Mg3Pt2Ga4 (C2/m)

The starting structure is a calculated one from the Alexandria database (agm005652221).

r2SCAN: meta-GGA DFT (VASP), gave the structure
PET-OMat-S: machine-learned potential, relaxed for itself

Computing times, on virtual CPUs of a shared Intel Xeon server
Method | k-points | One run
r2SCAN (VASP) | 9×9×5 | not given
r2SCAN (GPAW) | 9×9×5 | 6 min on 8 CPUs
OFR2 (VASP) | 9×9×5 | not given
PET-OMat-S | n/a | under 1 s on 1 CPU
One run is the wall time to compute the 9-atom cell from scratch, at fixed geometry with those k-points, plus any analysis of its bands, orbitals and charges, which differs between methods.

The density of states is a broadened average over interpolated bands, and can be 20% or more from the value at the Fermi level itself.

data_Mg3Pt2Ga4
_symmetry_space_group_name_H-M 'C2/m'
_symmetry_Int_Tables_number 12
_cell_length_a 9.738
_cell_length_b 4.325
_cell_length_c 8.201
_cell_angle_alpha 90
_cell_angle_beta 119.36
_cell_angle_gamma 90
loop_
_atom_site_label
_atom_site_fract_x
_atom_site_fract_y
_atom_site_fract_z
Mg1 0 0 0
Mg2 0.3379 0 0.3271
Ga1 0.093 0 0.4242
Ga2 0.687 0 0.0237
Pt1 0.6102 0 0.2748

At 0 K, PET-OMat-S finds no imaginary vibration in a supercell of 72 atoms.

Property | Method and value
Formation energy (eV/atom) | r2SCAN gives −0.599, PET-OMat-S gives −0.537
Volume per atom (Å³) | r2SCAN gives 16.73, PET-OMat-S gives 17.32
Bulk modulus (GPa) | PET-OMat-S gives 83
Density of states at E_F (states/eV per atom) | r2SCAN gives 0.25

It has no band gap in r2SCAN.